Crystal record: PdCo3Au3In5 (P3m1)

This crystal was derived from PdNi3Au3In5 (P3m1; itself made from NiIn by substitution) by replacing Ni by Co.

Structure relaxed by r2SCAN in our DFT code. Relaxed separately: the hybrid HSE06 (our DFT code), PBEsol (VASP) and the machine-learned potential PET-OMat-S.

Computing times, on virtual CPUs of a shared AMD EPYC server
Method | k-points | One run
r2SCAN (our DFT code) | 7×7×3 | 96 s on 2 CPUs
PBEsol (VASP) | 7×7×3 | not given
r2SCAN (our DFT code, second run) | 7×7×3 | 99 s on 1 CPU
HSE06 (our DFT code) | 7×7×3 | 1.8 min on 16 CPUs
PET-OMat-S | n/a | under 1 s on 1 CPU
One run is the wall time to compute the 12-atom cell from scratch, at fixed geometry with those k-points, plus any analysis of its bands, orbitals and charges, which differs between methods.

A machine-learned potential finds that this structure, once disturbed, distorts and gains at least 12 meV per atom. r2SCAN tends to overstate a metal's moments. HSE06 tends to make a metal's bands too wide and its moments too large, so a GGA is often nearer to measurement. The density of states is a broadened average over interpolated bands, and can be 20% or more from the value at the Fermi level itself. The spins were started parallel, and another order may lie lower.

Method | Formation energy (eV/atom) | Spin moment per atom (μB) | Volume per atom (Å³) | Density of states within 0.4 eV of E_F (states/eV per atom)
r2SCAN | −0.011 | 0.40 | 19.35 | 0.47
HSE06 | −0.103 | 0.46 | 19.90 | 0.35
PBEsol | 0.018 | 0.22 | 18.66 | 0.79
PET-OMat-S | 0.012 | n/a | 19.71 | n/a

It has no band gap in r2SCAN, and the states at the Fermi level are mainly In p and Co d. It has none in HSE06 either.

At 0 K, PET-OMat-S finds a vibration that is very soft or unstable.

The crystal is trigonal, P3m1 (No. 156), with a = 5.341 Å, c = 9.398 Å. Its sites are Co 3d (0.1686, 0.3372, 0.491); Pd 1b (1/3, 2/3, 0.255); In 1a (0, 0, 0.257), 1c (2/3, 1/3, 0.129), 1b (1/3, 2/3, 0.725), 1a (0, 0, 0.725), 1c (2/3, 1/3, 0.484); Au 3d (0.1670, 0.3340, 0.984).